Relaxed structures from a DFT study of Zn on Ge's site in GeTe (R3m)

They can include metastable forms and reference structures, such as a clean host or a free molecule. Learned potentials proposed many of the starting structures, and made any amorphous part.

A periodic cell (Ge24Te25Zn), relaxed in r2SCAN+rVV10:
50
Lattice="0 0 -10.8076 10.4285 6.0209 -3.6025 0 -12.0418 -3.6025" pbc="T T T"
Ge 8.313 -4.869 -14.467
Ge 10.392 -1.164 -14.452
Zn 0.071 -11.998 -14.009
Te 0.04 -9.552 -13.01
Te 2.113 -6.027 -12.988
Te 6.26 -6.019 -12.963
Te 4.186 -2.406 -12.97
Te 8.35 -2.41 -12.977
Te 6.272 1.218 -12.975
Te 8.372 4.83 -13.009
Ge 4.155 -7.276 -10.862
Ge 2.085 -3.605 -10.887
Ge 10.411 -3.62 -10.856
Ge 4.198 -0.017 -10.907
Ge 8.324 -0.008 -10.889
Ge 10.367 3.602 -10.862
Ge 6.276 -3.636 -10.834
Ge 6.232 3.596 -10.835
Te 0.027 -4.788 -9.359
Te 4.185 -4.817 -9.355
Te 2.175 -1.208 -9.41
Te 6.269 -1.179 -9.382
Te 4.182 2.413 -9.356
Te 8.346 2.407 -9.356
Te 2.087 -8.434 -9.343
Te 8.358 -4.816 -9.344
Ge 2.081 -6.029 -7.256
Ge 6.229 -6.027 -7.278
Ge 8.347 -2.424 -7.285
Ge 6.211 1.206 -7.262
Ge 8.338 4.809 -7.267
Ge 4.19 -2.471 -7.246
Ge 2.07 1.191 -7.225
Ge 10.421 1.222 -7.239
Te 0.012 -7.217 -5.761
Te 4.191 -7.225 -5.773
Te 2.089 -3.608 -5.771
Te 6.296 -3.61 -5.752
Te 8.353 0.004 -5.757
Te -0.001 -0.003 -5.744
Te 4.173 -0.003 -5.746
Te 6.263 3.614 -5.742
Ge 2.081 -8.403 -3.708
Ge 4.159 -4.833 -3.69
Ge 2.076 -1.226 -3.657
Ge 6.254 -1.211 -3.653
Ge 4.124 2.376 -3.685
Ge 8.33 2.379 -3.679
Te 0.011 -2.4 -2.146
Te 2.027 1.165 -2.135

A periodic cell (Ge24Te25Zn, charge -2), relaxed in r2SCAN+rVV10:
50
Lattice="0 0 -10.8076 10.4285 6.0209 -3.6025 0 -12.0418 -3.6025" pbc="T T T"
Ge 8.337 -4.822 -14.505
Ge 10.402 -1.304 -14.525
Te 0.022 -9.665 -12.93
Te 2.103 -5.97 -12.925
Te 6.288 -5.999 -12.94
Te 4.21 -2.404 -12.924
Te 8.361 -2.404 -12.94
Te 6.252 1.218 -12.92
Te 8.325 4.808 -12.887
Ge 6.335 3.656 -10.954
Ge 4.144 -7.234 -10.868
Ge 8.326 -0.011 -10.853
Ge 10.424 3.613 -10.905
Ge 8.323 -7.231 -10.809
Ge 6.315 -3.692 -10.823
Ge 2.059 -3.612 -10.819
Ge 10.404 -3.61 -10.82
Ge 4.151 -0.013 -10.805
Te 2.105 -8.416 -9.344
Te 0.028 -4.828 -9.34
Te 4.211 -4.817 -9.33
Te 2.076 -1.171 -9.329
Te 6.309 -1.212 -9.322
Te 4.192 2.419 -9.334
Te 8.379 2.429 -9.338
Te 8.433 -4.83 -9.234
Ge 2.058 -6.031 -7.261
Ge 4.073 -2.383 -7.324
Ge 2.075 1.195 -7.304
Ge 6.242 1.18 -7.266
Ge 6.241 -6.055 -7.22
Ge 8.328 -2.433 -7.209
Ge 10.386 1.295 -7.219
Te 0.031 0.019 -5.765
Te 0.023 -7.194 -5.716
Te 4.179 -7.235 -5.714
Te 2.099 -3.599 -5.736
Te 6.26 -3.587 -5.733
Te 4.197 0.008 -5.742
Te 8.361 0.038 -5.725
Te 6.282 3.625 -5.719
Ge 6.233 -1.226 -3.66
Zn 10.415 6.013 -3.739
Ge 2.064 -8.444 -3.598
Ge 4.152 -4.828 -3.649
Ge 2.073 -1.226 -3.615
Ge 4.088 2.36 -3.616
Ge 8.307 2.41 -3.616
Te 2.061 1.19 -2.067
Te 0.027 -2.318 -2.031

A periodic cell (Ge24Te25Zn, charge -1, net moment 1 μB), relaxed in r2SCAN+rVV10:
50
Lattice="0 0 -10.8076 10.4285 6.0209 -3.6025 0 -12.0418 -3.6025" pbc="T T T"
Ge 8.332 -4.841 -14.499
Ge 10.405 -1.253 -14.501
Zn 10.402 5.995 -14.401
Te 0.033 -9.643 -12.974
Te 2.111 -5.997 -12.953
Te 6.282 -6.005 -12.955
Te 8.363 -2.412 -12.962
Te 4.207 -2.404 -12.944
Te 6.266 1.215 -12.945
Te 8.359 4.821 -12.947
Ge 4.159 -7.251 -10.867
Ge 8.332 -0.01 -10.87
Ge 6.277 3.619 -10.887
Ge 10.402 3.608 -10.895
Ge 8.327 -7.233 -10.844
Ge 6.297 -3.658 -10.824
Ge 2.07 -3.61 -10.842
Ge 10.416 -3.61 -10.836
Ge 4.17 -0.022 -10.845
Te 0.025 -4.82 -9.354
Te 2.098 -1.176 -9.371
Te 2.106 -8.422 -9.344
Te 4.204 -4.815 -9.343
Te 8.415 -4.829 -9.284
Te 6.293 -1.196 -9.346
Te 4.199 2.422 -9.348
Te 8.37 2.419 -9.348
Ge 2.067 -6.026 -7.261
Ge 4.122 -2.414 -7.298
Ge 2.07 1.193 -7.27
Ge 6.235 1.199 -7.263
Ge 6.234 -6.046 -7.241
Ge 8.34 -2.436 -7.239
Ge 10.41 1.26 -7.223
Te 2.096 -3.595 -5.758
Te 0.021 0.009 -5.761
Te 0.025 -7.197 -5.734
Te 4.185 -7.228 -5.741
Te 6.271 -3.594 -5.747
Te 4.192 0.007 -5.745
Te 8.366 0.02 -5.741
Te 6.277 3.623 -5.737
Ge 4.158 -4.828 -3.67
Ge 6.243 -1.222 -3.659
Ge 2.066 -8.428 -3.643
Ge 2.08 -1.215 -3.637
Ge 4.107 2.366 -3.643
Ge 8.314 2.393 -3.642
Te 0.024 -2.338 -2.084
Te 2.059 1.187 -2.101

A periodic cell (Ge24Te25Zn), relaxed in r2SCAN+rVV10:
50
Lattice="0 0 -10.8076 10.4285 6.0209 -3.6025 0 -12.0418 -3.6025" pbc="T T T"
Te 8.335 -7.219 -16.601
Ge 6.234 -8.432 -14.455
Ge 8.315 -4.847 -14.479
Ge 10.404 -1.143 -14.458
Zn 0.049 -12.003 -13.848
Te 4.179 -9.615 -12.979
Te 0.04 -9.524 -13.027
Te 2.121 -6.017 -13.007
Te 6.267 -6.004 -12.979
Te 4.189 -2.389 -12.995
Te 8.357 -2.391 -12.992
Te 6.277 1.232 -12.994
Ge 2.085 -10.828 -10.852
Ge 4.162 -7.25 -10.888
Ge 8.333 -7.215 -10.902
Ge 2.081 -3.6 -10.922
Ge 6.282 -3.619 -10.862
Ge 10.407 -3.595 -10.88
Ge 4.194 0.004 -10.933
Ge 8.327 0.005 -10.904
Ge 10.374 3.622 -10.875
Te 0.011 -12.026 -9.369
Te 2.1 -8.411 -9.366
Te 6.278 -8.406 -9.38
Te 0.03 -4.768 -9.38
Te 4.186 -4.801 -9.385
Te 8.364 -4.792 -9.376
Te 2.189 -1.211 -9.421
Te 6.273 -1.162 -9.403
Te 8.351 2.426 -9.369
Ge 4.11 -9.667 -7.3
Ge 2.081 -6.014 -7.282
Ge 6.22 -6.008 -7.3
Ge 4.194 -2.452 -7.257
Ge 8.339 -2.414 -7.318
Ge 6.223 1.225 -7.281
Ge 10.422 1.247 -7.255
Te 2.054 -10.845 -5.781
Te 0.017 -7.201 -5.786
Te 4.19 -7.208 -5.791
Te 2.098 -3.594 -5.789
Te 6.305 -3.594 -5.77
Te 4.183 0.016 -5.766
Te 8.357 0.021 -5.782
Ge 2.089 -8.401 -3.733
Ge 4.157 -4.821 -3.708
Ge 2.079 -1.21 -3.681
Ge 6.253 -1.192 -3.672
Ge 8.327 2.389 -3.708
Te 0.016 -2.387 -2.174

A periodic cell (Ge24Te25Zn), relaxed in r2SCAN+rVV10 with forces of up to 0.17 eV/Å left:
50
Lattice="0 0 -10.8076 10.4285 6.0209 -3.6025 0 -12.0418 -3.6025" pbc="T T T"
Ge 8.331 -4.852 -14.474
Ge 10.419 -1.182 -14.459
Te 0.055 -9.601 -12.998
Te 2.121 -6.021 -12.977
Te 6.272 -6.013 -12.961
Te 4.201 -2.399 -12.968
Te 8.368 -2.411 -12.973
Te 6.285 1.218 -12.97
Te 8.391 4.839 -13.016
Ge 4.179 -7.264 -10.865
Ge 2.097 -3.611 -10.874
Ge 4.214 -0.026 -10.885
Ge 8.348 -0.003 -10.873
Ge 10.389 3.61 -10.873
Ge 6.292 -3.631 -10.838
Ge 6.245 3.597 -10.838
Zn 0.053 -0.011 -10.585
Te 0.035 -4.794 -9.359
Te 4.199 -4.812 -9.356
Te 2.159 -1.193 -9.411
Te 6.289 -1.183 -9.368
Te 8.362 2.416 -9.354
Te 2.105 -8.426 -9.342
Te 8.401 -4.817 -9.324
Te 4.198 2.414 -9.35
Ge 0.009 -9.631 -7.254
Ge 2.092 -6.018 -7.255
Ge 6.24 -6.03 -7.259
Ge 4.192 -2.449 -7.261
Ge 8.368 -2.427 -7.26
Ge 6.239 1.213 -7.259
Ge 8.354 4.822 -7.266
Ge 2.083 1.197 -7.236
Te 0.03 -7.206 -5.751
Te 4.197 -7.221 -5.763
Te 2.1 -3.592 -5.774
Te 8.374 0.009 -5.755
Te 6.301 -3.603 -5.749
Te 0.016 0.005 -5.747
Te 4.192 0.004 -5.744
Te 6.28 3.621 -5.747
Ge 2.089 -8.416 -3.675
Ge 4.172 -4.825 -3.679
Ge 2.096 -1.208 -3.666
Ge 6.265 -1.214 -3.654
Ge 4.149 2.382 -3.671
Ge 8.335 2.383 -3.669
Ge 0.007 -4.793 -3.634
Te 0.029 -2.366 -2.136
Te 2.047 1.173 -2.13

A periodic cell (Ge49Te50Zn), relaxed in r2SCAN+rVV10:
100
Lattice="10.4285 -6.0209 -7.205 0 12.0418 -7.205 10.4285 6.0209 7.205" pbc="T T T"
Zn 10.427 6.076 -13.855
Ge 10.436 3.583 -10.871
Ge 8.334 7.168 -10.855
Ge 12.539 7.164 -10.856
Te 10.43 -1.141 -9.388
Te 8.341 2.472 -9.391
Te 12.52 2.47 -9.391
Te 6.25 6.07 -9.377
Te 10.429 6.083 -9.391
Te 14.612 6.067 -9.375
Te 4.176 9.692 -9.38
Te 8.341 9.683 -9.371
Te 12.521 9.684 -9.373
Te 16.684 9.688 -9.382
Ge 10.436 1.147 -7.26
Ge 8.353 4.766 -7.263
Ge 12.515 4.767 -7.262
Ge 6.27 8.382 -7.25
Ge 10.436 8.387 -7.239
Ge 14.606 8.383 -7.249
Ge 8.355 11.991 -7.245
Ge 12.517 11.991 -7.244
Te 10.43 -3.47 -5.808
Te 8.344 0.049 -5.794
Te 12.519 0.046 -5.793
Te 6.261 3.663 -5.785
Te 10.429 3.663 -5.786
Te 14.6 3.668 -5.785
Te 4.169 7.281 -5.793
Te 8.343 7.278 -5.774
Te 12.522 7.278 -5.773
Te 16.696 7.279 -5.793
Te 2.137 10.873 -5.779
Te 6.26 10.893 -5.776
Te 10.429 10.879 -5.769
Te 14.601 10.895 -5.777
Te 18.723 10.875 -5.778
Ge 2.094 5.975 -3.652
Ge 10.436 5.972 -3.658
Ge 18.78 5.979 -3.652
Ge 6.269 -1.255 -3.641
Ge 14.603 -1.253 -3.64
Ge 10.435 -1.195 -3.597
Ge 4.155 2.344 -3.648
Ge 16.717 2.348 -3.646
Ge 8.341 2.366 -3.637
Ge 12.533 2.367 -3.638
Ge 6.271 5.97 -3.639
Ge 14.608 5.976 -3.642
Ge 4.205 9.581 -3.638
Ge 8.362 9.59 -3.636
Ge 12.514 9.588 -3.637
Ge 16.667 9.585 -3.64
Ge 6.272 13.196 -3.646
Ge 10.433 13.236 -3.63
Ge 14.602 13.2 -3.649
Te 2.063 1.231 -2.162
Te 18.8 1.226 -2.159
Te 6.253 1.264 -2.165
Te 10.431 1.283 -2.163
Te 14.608 1.264 -2.162
Te 4.168 4.867 -2.179
Te 8.347 4.868 -2.18
Te 12.519 4.87 -2.186
Te 16.693 4.87 -2.179
Te 6.272 8.472 -2.156
Te 10.432 8.476 -2.169
Te 14.596 8.472 -2.151
Te 8.345 12.099 -2.166
Te 12.519 12.101 -2.172
Te 10.431 15.715 -2.176
Ge 4.204 -0.042 -0.058
Ge 16.666 -0.043 -0.057
Ge 2.123 3.586 -0.069
Ge 18.748 3.587 -0.072
Ge 16.689 7.187 -0.053
Ge 8.354 14.401 -0.054
Ge 12.52 14.399 -0.053
Ge 6.267 3.567 -0.041
Ge 10.437 3.568 -0.027
Ge 14.605 3.567 -0.043
Ge 4.185 7.186 -0.05
Ge 8.346 7.181 -0.032
Ge 12.523 7.178 -0.032
Ge 6.269 10.776 -0.043
Ge 10.437 10.78 -0.044
Ge 14.607 10.779 -0.043
Te 4.181 2.473 1.43
Te 8.342 2.465 1.426
Te 12.521 2.464 1.427
Te 16.682 2.469 1.426
Te 6.26 6.084 1.436
Te 10.428 6.074 1.442
Te 14.603 6.085 1.435
Te 8.355 9.682 1.439
Te 12.509 9.68 1.439
Te 10.431 13.3 1.427
Ge 8.355 4.761 3.556
Ge 12.516 4.768 3.557
Ge 10.435 8.362 3.562

A periodic cell (Ge49Te50Zn), relaxed in r2SCAN+rVV10:
100
Lattice="10.4285 -6.0209 -7.205 0 12.0418 -7.205 10.4285 6.0209 7.205" pbc="T T T"
Zn 10.437 6 -13.927
Ge 10.434 3.613 -10.854
Ge 8.351 7.234 -10.854
Ge 12.514 7.234 -10.854
Te 10.432 -1.203 -9.387
Te 8.345 2.42 -9.385
Te 12.526 2.421 -9.383
Te 6.264 6.02 -9.387
Te 10.433 6.023 -9.394
Te 14.601 6.023 -9.388
Te 4.174 9.641 -9.39
Te 8.354 9.646 -9.384
Te 12.515 9.646 -9.381
Te 16.691 9.637 -9.388
Ge 10.431 1.197 -7.254
Ge 6.257 8.437 -7.252
Ge 14.61 8.434 -7.25
Ge 8.342 4.819 -7.242
Ge 12.528 4.822 -7.244
Ge 10.433 8.443 -7.246
Te 10.434 -3.572 -5.814
Te 8.346 -0.006 -5.787
Te 12.518 -0.003 -5.789
Te 6.261 3.617 -5.781
Te 10.437 3.61 -5.788
Te 14.606 3.617 -5.779
Te 4.173 7.233 -5.782
Te 8.342 7.234 -5.783
Te 12.524 7.235 -5.783
Te 16.697 7.235 -5.784
Te 2.141 10.815 -5.795
Te 6.259 10.847 -5.788
Te 10.436 10.847 -5.78
Te 14.611 10.844 -5.787
Te 18.727 10.817 -5.796
Ge 6.264 -1.198 -3.637
Ge 10.435 -1.164 -3.631
Ge 14.602 -1.196 -3.638
Ge 4.141 2.396 -3.629
Ge 8.34 2.426 -3.64
Ge 12.526 2.424 -3.639
Ge 16.725 2.395 -3.63
Ge 2.089 6.028 -3.637
Ge 6.266 6.019 -3.64
Ge 10.434 6.025 -3.646
Ge 14.601 6.022 -3.64
Ge 18.777 6.029 -3.638
Ge 4.205 9.626 -3.627
Ge 8.349 9.64 -3.639
Ge 12.515 9.638 -3.636
Ge 16.662 9.623 -3.625
Ge 6.258 13.248 -3.638
Ge 10.434 13.297 -3.623
Ge 14.61 13.251 -3.639
Te 2.063 1.189 -2.15
Te 6.258 1.208 -2.181
Te 10.434 1.227 -2.162
Te 14.61 1.211 -2.183
Te 18.805 1.192 -2.154
Te 4.173 4.821 -2.181
Te 8.349 4.821 -2.182
Te 12.52 4.819 -2.183
Te 16.694 4.818 -2.18
Te 6.277 8.422 -2.163
Te 10.431 8.438 -2.18
Te 14.59 8.424 -2.162
Te 8.351 12.051 -2.179
Te 12.519 12.052 -2.181
Te 10.433 15.703 -2.148
Ge 16.671 0.017 -0.053
Ge 2.108 3.624 -0.055
Ge 18.76 3.623 -0.055
Ge 8.347 14.436 -0.052
Ge 12.521 14.436 -0.052
Ge 4.196 0.015 -0.049
Ge 8.352 0.011 -0.038
Ge 12.517 0.012 -0.038
Ge 6.264 3.619 -0.035
Ge 10.432 3.623 -0.03
Ge 14.601 3.616 -0.037
Ge 4.181 7.227 -0.036
Ge 8.35 7.23 -0.031
Ge 12.52 7.231 -0.034
Ge 16.685 7.227 -0.035
Ge 6.265 10.839 -0.041
Ge 10.434 10.846 -0.038
Ge 14.6 10.837 -0.037
Te 4.184 2.415 1.424
Te 8.351 2.419 1.429
Te 12.514 2.42 1.427
Te 16.685 2.418 1.422
Te 6.266 6.027 1.428
Te 10.436 6.029 1.428
Te 14.6 6.024 1.431
Te 8.348 9.638 1.426
Te 12.518 9.638 1.428
Te 10.434 13.244 1.42
Ge 8.354 4.828 3.567
Ge 12.51 4.827 3.569
Ge 10.435 8.417 3.57

A periodic cell (Ge49Te50Zn), relaxed in r2SCAN+rVV10:
100
Lattice="10.4285 -6.0209 -7.205 0 12.0418 -7.205 10.4285 6.0209 7.205" pbc="T T T"
Zn 10.448 6.061 -13.808
Ge 10.434 3.583 -10.867
Ge 8.334 7.166 -10.853
Ge 12.539 7.166 -10.851
Te 10.427 -1.143 -9.386
Te 8.338 2.472 -9.386
Te 12.517 2.472 -9.387
Te 6.249 6.068 -9.373
Te 10.428 6.084 -9.386
Te 14.609 6.068 -9.369
Te 4.174 9.69 -9.377
Te 8.338 9.683 -9.372
Te 12.518 9.684 -9.368
Te 16.679 9.687 -9.378
Ge 10.436 1.143 -7.262
Ge 8.354 4.764 -7.265
Ge 12.515 4.766 -7.261
Ge 6.274 8.379 -7.247
Ge 10.435 8.388 -7.235
Ge 14.599 8.379 -7.245
Ge 8.356 11.987 -7.245
Ge 12.514 11.989 -7.244
Te 10.428 -3.472 -5.813
Te 12.516 0.049 -5.79
Te 8.343 0.051 -5.795
Te 6.262 3.662 -5.786
Te 10.427 3.662 -5.788
Te 14.593 3.666 -5.781
Te 4.17 7.277 -5.79
Te 8.344 7.275 -5.771
Te 12.517 7.279 -5.768
Te 16.693 7.282 -5.791
Te 2.154 10.866 -5.765
Te 6.26 10.891 -5.774
Te 10.428 10.88 -5.766
Te 14.595 10.895 -5.776
Te 18.717 10.871 -5.774
Ge 4.154 2.342 -3.654
Ge 16.712 2.347 -3.651
Ge 2.091 5.973 -3.651
Ge 10.436 5.967 -3.659
Ge 18.776 5.975 -3.651
Ge 6.268 -1.254 -3.641
Ge 14.6 -1.254 -3.636
Ge 10.436 -1.195 -3.597
Ge 8.342 2.364 -3.641
Ge 12.529 2.367 -3.641
Ge 6.272 5.966 -3.64
Ge 14.606 5.971 -3.644
Ge 4.206 9.58 -3.631
Ge 8.363 9.583 -3.637
Ge 12.511 9.584 -3.639
Ge 16.665 9.582 -3.635
Ge 6.271 13.192 -3.642
Ge 10.435 13.237 -3.626
Ge 14.598 13.194 -3.646
Te 2.061 1.229 -2.159
Te 18.792 1.231 -2.16
Te 6.254 1.265 -2.165
Te 10.428 1.284 -2.163
Te 14.601 1.267 -2.163
Te 4.167 4.868 -2.179
Te 8.347 4.866 -2.18
Te 12.516 4.868 -2.184
Te 16.689 4.871 -2.177
Te 6.271 8.468 -2.152
Te 10.43 8.474 -2.166
Te 14.59 8.468 -2.154
Te 8.344 12.096 -2.163
Te 12.516 12.095 -2.166
Te 10.428 15.715 -2.177
Ge 4.209 -0.043 -0.057
Ge 16.662 -0.045 -0.059
Ge 2.124 3.585 -0.07
Ge 18.741 3.586 -0.073
Ge 4.182 7.186 -0.05
Ge 16.689 7.185 -0.055
Ge 8.353 14.397 -0.054
Ge 6.266 3.564 -0.04
Ge 10.432 3.566 -0.022
Ge 14.604 3.565 -0.045
Ge 8.344 7.177 -0.032
Ge 12.523 7.174 -0.036
Ge 6.263 10.775 -0.038
Ge 10.435 10.776 -0.041
Ge 14.607 10.771 -0.042
Ge 12.517 14.392 -0.05
Te 4.177 2.472 1.432
Te 8.336 2.462 1.43
Te 12.52 2.464 1.425
Te 16.677 2.468 1.428
Te 6.253 6.085 1.436
Te 10.428 6.076 1.44
Te 14.601 6.085 1.432
Te 8.351 9.681 1.44
Te 12.504 9.676 1.44
Te 10.426 13.296 1.431
Ge 8.351 4.761 3.556
Ge 12.516 4.765 3.554
Ge 10.434 8.359 3.562

A periodic cell (Ge24Te25Zn), relaxed in r2SCAN+rVV10:
50
Lattice="0 0 -10.8076 10.4285 6.0209 -3.6025 0 -12.0418 -3.6025" pbc="T T T"
Ge 8.323 -4.843 -14.474
Ge 10.413 -1.165 -14.452
Te 8.484 4.898 -13.078
Te 4.196 -9.618 -12.957
Te 0.051 -9.534 -12.97
Te 2.11 -6.007 -12.973
Te 6.258 -6.016 -12.966
Te 4.18 -2.395 -12.969
Te 8.353 -2.41 -12.976
Te 6.288 1.238 -12.982
Ge 4.145 -7.256 -10.857
Ge 8.369 -7.206 -10.882
Ge 2.109 -3.596 -10.87
Ge 6.261 -3.62 -10.856
Ge 4.213 -0.011 -10.869
Ge 8.356 -0.007 -10.874
Ge 6.256 3.61 -10.851
Ge 10.393 3.608 -10.87
Ge 10.405 -3.63 -10.833
Zn 0.23 0.134 -10.575
Te 4.184 -4.814 -9.359
Te 8.314 -4.809 -9.372
Te 2.196 -1.21 -9.367
Te 6.284 -1.187 -9.366
Te 8.346 2.407 -9.358
Te 2.081 -8.432 -9.339
Te 6.238 -8.437 -9.317
Te 0.035 -4.783 -9.349
Ge 2.095 -6.012 -7.257
Ge 6.278 -6.003 -7.261
Ge 8.369 -2.404 -7.266
Ge 6.221 1.195 -7.252
Ge 10.423 1.215 -7.255
Ge 4.199 -2.444 -7.25
Ge 2.083 1.204 -7.227
Te 0.018 -7.221 -5.761
Te 4.214 -7.216 -5.778
Te 2.09 -3.599 -5.773
Te 8.354 0.008 -5.758
Te 10.417 3.589 -5.772
Te 6.304 -3.598 -5.741
Te 0 -0.001 -5.739
Te 4.168 -0.004 -5.739
Ge 2.095 -8.391 -3.667
Ge 4.169 -4.804 -3.675
Ge 6.265 -1.2 -3.654
Ge 8.37 2.418 -3.663
Ge 4.259 2.457 -3.734
Ge 2.056 -1.211 -3.632
Te 1.896 1.095 -2.008

A periodic cell (Ge24Te25Zn), relaxed in HSE06:
50
Lattice="0 0 -10.8076 10.4285 6.0209 -3.6025 0 -12.0418 -3.6025" pbc="T T T"
Ge 8.314 -4.862 -14.466
Ge 10.396 -1.169 -14.445
Te 0.036 -9.536 -13.007
Te 2.11 -6.024 -12.989
Te 6.263 -6.023 -12.965
Te 4.182 -2.404 -12.976
Te 8.35 -2.408 -12.979
Te 6.271 1.212 -12.981
Te 8.343 4.813 -13.012
Ge 4.157 -7.264 -10.854
Ge 2.088 -3.617 -10.88
Ge 10.412 -3.623 -10.862
Ge 4.2 -0.013 -10.896
Ge 8.327 -0.008 -10.878
Ge 10.377 3.602 -10.864
Ge 6.266 -3.637 -10.845
Ge 6.23 3.593 -10.841
Zn 0.063 0.036 -10.375
Te 0.022 -4.792 -9.362
Te 4.185 -4.812 -9.362
Te 8.358 -4.812 -9.36
Te 2.188 -1.224 -9.406
Te 6.272 -1.186 -9.385
Te 4.183 2.416 -9.359
Te 8.346 2.411 -9.362
Te 10.426 6.016 -9.356
Te 2.092 -8.431 -9.35
Ge 2.08 -6.027 -7.255
Ge 6.226 -6.026 -7.271
Ge 8.342 -2.413 -7.277
Ge 6.218 1.205 -7.253
Ge 8.337 4.807 -7.261
Ge 4.187 -2.462 -7.24
Ge 2.074 1.193 -7.229
Ge 10.417 1.215 -7.245
Te 0.012 -7.224 -5.771
Te 4.186 -7.224 -5.776
Te 2.091 -3.61 -5.773
Te 6.289 -3.61 -5.758
Te 8.356 0.003 -5.761
Te 6.265 3.615 -5.752
Te 4.174 0.001 -5.75
Ge 2.088 -8.402 -3.693
Ge 4.16 -4.83 -3.673
Ge 2.074 -1.224 -3.658
Ge 6.254 -1.212 -3.653
Ge 4.133 2.381 -3.675
Ge 8.327 2.377 -3.669
Te 0.015 -2.404 -2.157
Te 2.038 1.173 -2.151

A periodic cell (Ge24Te25Zn, charge -2), relaxed in HSE06:
50
Lattice="0 0 -10.8076 10.4285 6.0209 -3.6025 0 -12.0418 -3.6025" pbc="T T T"
Ge 8.339 -4.819 -14.496
Ge 10.404 -1.298 -14.514
Ge 2.066 -8.443 -14.399
Te 6.287 -5.996 -12.953
Te 0.023 -9.643 -12.927
Te 4.187 -9.621 -12.937
Te 2.1 -5.975 -12.931
Te 4.215 -2.408 -12.927
Te 8.355 -2.407 -12.948
Te 6.251 1.216 -12.931
Te 8.307 4.795 -12.884
Ge 2.073 -10.843 -10.902
Ge 4.145 -7.229 -10.858
Ge 8.328 -0.013 -10.85
Ge 10.422 3.608 -10.893
Ge 6.329 3.652 -10.942
Ge 6.311 -3.687 -10.815
Ge 2.061 -3.614 -10.815
Ge 10.405 -3.612 -10.802
Ge 4.154 -0.01 -10.794
Te 2.106 -8.416 -9.35
Te 6.274 -8.415 -9.328
Te 0.021 -4.825 -9.348
Te 4.21 -4.82 -9.34
Te 2.086 -1.179 -9.324
Te 6.309 -1.214 -9.327
Te 8.379 2.421 -9.349
Te 8.423 -4.842 -9.249
Ge 2.057 -6.026 -7.257
Zn 10.422 -6.022 -7.346
Ge 4.08 -2.387 -7.312
Ge 6.241 1.183 -7.253
Ge 6.239 -6.054 -7.213
Ge 8.332 -2.436 -7.213
Ge 10.393 1.29 -7.212
Ge 8.324 4.805 -7.198
Te 0.028 0.014 -5.767
Te 4.191 0.009 -5.751
Te 0.022 -7.185 -5.724
Te 4.177 -7.238 -5.726
Te 2.092 -3.598 -5.746
Te 6.262 -3.588 -5.742
Te 8.363 0.031 -5.737
Ge 6.236 -1.226 -3.656
Ge 4.15 -4.823 -3.646
Ge 2.075 -1.225 -3.599
Ge 4.103 2.366 -3.616
Ge 8.304 2.408 -3.614
Te 2.086 1.203 -2.082
Te 0.022 -2.322 -2.041

A periodic cell (Ge24Te25Zn, charge -1, net moment 1 μB), relaxed in HSE06:
50
Lattice="0 0 -10.8076 10.4285 6.0209 -3.6025 0 -12.0418 -3.6025" pbc="T T T"
Ge 8.332 -4.843 -14.493
Ge 10.406 -1.242 -14.489
Zn 10.404 5.999 -14.389
Te 0.034 -9.62 -12.976
Te 2.108 -5.996 -12.958
Te 6.279 -6.007 -12.965
Te 8.362 -2.413 -12.97
Te 6.263 1.211 -12.953
Te 8.33 4.806 -12.953
Te 4.203 -2.403 -12.949
Ge 4.159 -7.245 -10.856
Ge 8.333 -0.01 -10.864
Ge 6.264 3.613 -10.877
Ge 10.402 3.611 -10.89
Ge 6.292 -3.658 -10.824
Ge 2.074 -3.611 -10.836
Ge 10.418 -3.617 -10.837
Ge 4.172 -0.02 -10.838
Te 2.106 -8.423 -9.356
Te 0.024 -4.816 -9.357
Te 2.117 -1.187 -9.374
Te 6.294 -1.201 -9.354
Te 8.369 2.418 -9.361
Te 4.203 -4.812 -9.347
Te 8.417 -4.83 -9.296
Te 4.192 2.419 -9.348
Ge 2.067 -6.025 -7.255
Ge 4.132 -2.416 -7.284
Ge 2.069 1.191 -7.269
Ge 6.237 1.198 -7.253
Ge 6.233 -6.045 -7.233
Ge 8.343 -2.429 -7.233
Ge 10.409 1.253 -7.221
Ge 8.334 4.809 -7.236
Te 2.094 -3.596 -5.765
Te 6.273 -3.597 -5.753
Te 0.019 0.007 -5.768
Te 4.189 0.01 -5.754
Te 0.022 -7.202 -5.743
Te 4.182 -7.228 -5.748
Te 8.366 0.02 -5.745
Te 6.279 3.624 -5.743
Ge 4.159 -4.824 -3.659
Ge 6.246 -1.223 -3.653
Ge 2.071 -8.426 -3.633
Ge 2.079 -1.215 -3.633
Ge 4.116 2.372 -3.64
Ge 8.313 2.393 -3.632
Te 0.028 -2.338 -2.09
Te 2.063 1.189 -2.113

A periodic cell (Ge24Te25Zn), relaxed in DD-RSH-CAM:
50
Lattice="0 0 -10.8076 10.4285 6.0209 -3.6025 0 -12.0418 -3.6025" pbc="T T T"
Ge 8.313 -4.864 -14.477
Ge 10.396 -1.164 -14.456
Te 0.037 -9.529 -12.989
Te 2.112 -6.023 -12.975
Te 6.261 -6.023 -12.951
Te 4.183 -2.405 -12.962
Te 8.351 -2.41 -12.966
Te 6.27 1.212 -12.966
Te 8.339 4.811 -12.991
Ge 4.157 -7.266 -10.869
Ge 2.087 -3.615 -10.895
Ge 6.264 -3.635 -10.856
Ge 10.412 -3.621 -10.875
Ge 4.2 -0.014 -10.91
Ge 8.328 -0.009 -10.894
Ge 10.374 3.603 -10.875
Ge 6.227 3.592 -10.848
Zn 0.064 0.037 -10.432
Te 2.195 -1.227 -9.388
Te 6.272 -1.185 -9.371
Te 2.09 -8.43 -9.335
Te 0.024 -4.788 -9.346
Te 4.184 -4.814 -9.347
Te 8.355 -4.811 -9.347
Te 4.179 2.413 -9.344
Te 8.345 2.409 -9.348
Te 10.427 6.016 -9.341
Ge 2.079 -6.026 -7.267
Ge 6.225 -6.026 -7.284
Ge 4.191 -2.465 -7.251
Ge 8.344 -2.414 -7.292
Ge 6.216 1.206 -7.268
Ge 10.418 1.213 -7.256
Ge 8.337 4.807 -7.277
Ge 2.074 1.193 -7.241
Te 0.011 -7.223 -5.756
Te 4.186 -7.224 -5.761
Te 2.089 -3.608 -5.76
Te 6.294 -3.61 -5.742
Te 4.173 -0.001 -5.735
Te 8.354 0.004 -5.746
Te 6.266 3.615 -5.738
Ge 2.088 -8.402 -3.707
Ge 4.16 -4.83 -3.689
Ge 2.076 -1.225 -3.671
Ge 6.255 -1.212 -3.665
Ge 4.136 2.382 -3.692
Ge 8.326 2.376 -3.682
Te 0.015 -2.407 -2.144
Te 2.04 1.174 -2.14
